Magnetic moments of K2LiCr3F12 (R-3m)

The starting structure is that of Cs2LiCr3F12 (R-3m), with Cs replaced by K.

Method
VASP relaxed the atoms and the lattice in PBE+U, with PBE PAW potentials (Li_sv, F, K_sv, Cr_pv), a 520 eV cutoff, Gaussian smearing of 0.05 eV, U = 3.7 eV on Cr d and 4×4×4 k-points along the computed cell's own vectors. r2SCAN was run once at that geometry, with no U, from the same starting spins. Its potential for Cr has the 3p shell in the core. The spins are collinear and spin–orbit coupling is left out, so no moment has an orbital part. An atom's moment is the part within a sphere round it, so the atoms' moments needn't add up to the cell's. In a test, such moments on V to Ni lay typically 0.2 to 0.4 μB from measured ordered moments. In a test, a search of spin orders like the one below ended with antiparallel spins for three in four known antiferromagnets, and with parallel ones for seven in eight ferromagnets.

Computing times, on virtual CPUs of a shared Intel Xeon server
Method | k-points | Work | Runs | Total CPU time
PBE+U (VASP) | 4×4×4 | 1 cell of 18 atoms, relaxed | 3 | 71 min
r2SCAN (VASP) | 4×4×4 | 1 cell of 18 atoms, fixed geometry | 1 | 52 min
A total includes any relaxation, mostly from another method's geometry, and further runs for band edges, spin states, other properties or references, whose cells and meshes can differ.

A machine-learned potential finds that the relaxed structure, once disturbed, distorts and gains about 9 meV per atom or more. The PBE+U formation energy is against the pure elements, each relaxed by the same method but with no U on Cr. It includes the fitted corrections of Wang et al. (2021) that the Materials Project uses: −0.462 eV for each F and −1.999 eV for each Cr. In a test on known compounds, such values lay typically 0.05 eV per atom from measured enthalpies, and over 0.18 in one case of ten. It doesn't show whether the crystal is stable against other compounds.

Results
Property | Method and value
Net spin moment of the 18-atom cell | PBE+U gives 9.00 μB, r2SCAN gives 9.00 μB
Formation energy | PBE+U gives −3.093 eV/atom
Volume | PBE+U gives 15.40 Å³ per atom

In PBE+U the state given has parallel spins, and a gap at the computed k-points. Its spins started with sizes of 4 μB on Cr. The crystal was first relaxed from a start with parallel spins, and one other pattern of signs was then tried at that geometry. The first state is the one given. The other had antiparallel spins that don't cancel, with a net moment of 3.00 μB for this cell, and lay 1 meV per atom of Cr above it. So small a difference leaves the true order open. The relaxation kept the symmetry of the atoms and their starting spins. Any distortions of under 0.02 Å were then averaged out.

Structure
The crystal is trigonal (R-3m). Its 18-atom cell in JSON:
{"lattice_angstrom": [[3.6742, 2.1213, 5.9276], [-3.6742, 2.1213, 5.9276], [0.0, -4.2426, 5.9276]], "species": ["Li", "F", "F", "F", "F", "F", "F", "F", "F", "F", "F", "F", "F", "K", "K", "Cr", "Cr", "Cr"], "fractional": [[0.0, 0.0, 0.0], [0.928, 0.3166, 0.3166], [0.3394, 0.9224, 0.9224], [0.3166, 0.3166, 0.928], [0.9224, 0.9224, 0.3394], [0.9224, 0.3394, 0.9224], [0.3166, 0.928, 0.3166], [0.072, 0.6834, 0.6834], [0.6606, 0.0776, 0.0776], [0.6834, 0.6834, 0.072], [0.0776, 0.0776, 0.6606], [0.0776, 0.6606, 0.0776], [0.6834, 0.072, 0.6834], [0.3517, 0.3517, 0.3517], [0.6483, 0.6483, 0.6483], [0.5, 0.0, 0.0], [0.0, 0.0, 0.5], [0.0, 0.5, 0.0]]}

Spin moments in μB, in the same order of atoms:
PBE+U: 0.00 0.00 0.01 0.00 0.01 0.01 0.00 0.00 0.01 0.00 0.01 0.01 0.00 0.00 0.00 2.90 2.90 2.90
r2SCAN: 0.00 0.01 0.02 0.01 0.02 0.02 0.01 0.01 0.02 0.01 0.02 0.02 0.01 0.00 0.00 2.86 2.86 2.86